Ti4HgZn3 (P4/mmm)

Ti4HgZn3 was modelled from Ti4AuIn3 (P4/mmm) by replacing In by Zn, then replacing Au by Hg.

How was it computed?
The geometry is from r2SCAN (our DFT code, 500 eV cutoff) under symmetry constraints. Single-point runs followed with PBEsol+SOC (VASP). Values from the hybrid HSE06 (our DFT code) and PBEsol (our DFT code) follow a separate relaxation.

Computing times, on virtual CPUs of a shared AMD EPYC server
Method | k-points | One run
r2SCAN (our DFT code) | 13×13×3 | 63 s on 1 CPU
r2SCAN (GPAW) | 13×13×3 | not given
PBEsol (our DFT code) | 13×13×3 | 37 s on 1 CPU
PBEsol+SOC (VASP) | 13×13×3 | not given
r2SCAN (our DFT code, second run) | 13×13×3 | 35 s on 1 CPU
HSE06 (our DFT code) | 11×11×3 | 35 s on 8 CPUs
One run is the wall time to compute the 8-atom cell from scratch, at fixed geometry with those k-points, plus any analysis of its bands, orbitals and charges, which differs between methods.

r2SCAN: This metal's shear constants change too much with the k-mesh or smearing to give. HSE06 tends to make a metal's bands too wide and its moments too large, so a GGA is often nearer to measurement. The density of states is a broadened average over interpolated bands, and can be 20% or more from the value at the Fermi level itself. A review of the runs doubts the density of states, bulk modulus, volume per atom and formation energy from r2SCAN (our DFT code), r2SCAN (our DFT code, second run), TASK (VASP) and HSE06 (our DFT code), as a missing or small moment may come from starting with too little spin, or none.

Where are the atoms?
{"space_group": "P4/mmm (No. 123)", "abc_angstrom": [2.897, 2.897, 15.248], "angles": [90, 90, 90], "sites": [["Ti", "2g", 0, 0, 0.141], ["Ti", "2g", 0, 0, 0.3806], ["Zn", "1d", 0.5, 0.5, 0.5], ["Zn", "2h", 0.5, 0.5, 0.2598], ["Hg", "1c", 0.5, 0.5, 0]]}

What is known of its stability?
At 0 K, PBEsol finds no imaginary vibration at the zone centre.

What does the calculation predict?
Property | r2SCAN | HSE06 | PBEsol | PBEsol+SOC
Formation energy (eV/atom) | −0.175 | −0.110 | −0.191 | n/a
Volume per atom (Å³) | 16.00 | 16.17 | 15.62 | n/a
Bulk modulus (GPa) | 121 | n/a | 124 | n/a
Density of states at E_F (states/eV per atom) | 1.02 | 0.70 | 1.13 | 1.13
Shear modulus (GPa) | n/a | n/a | 40 | n/a
Highest phonon at Γ (cm⁻¹) | n/a | 232 | 243 | n/a

It has no band gap in r2SCAN, and the states at the Fermi level are mainly Ti d. It has none in HSE06 either. TASK in the program VASP has no result, as it failed a test of convergence.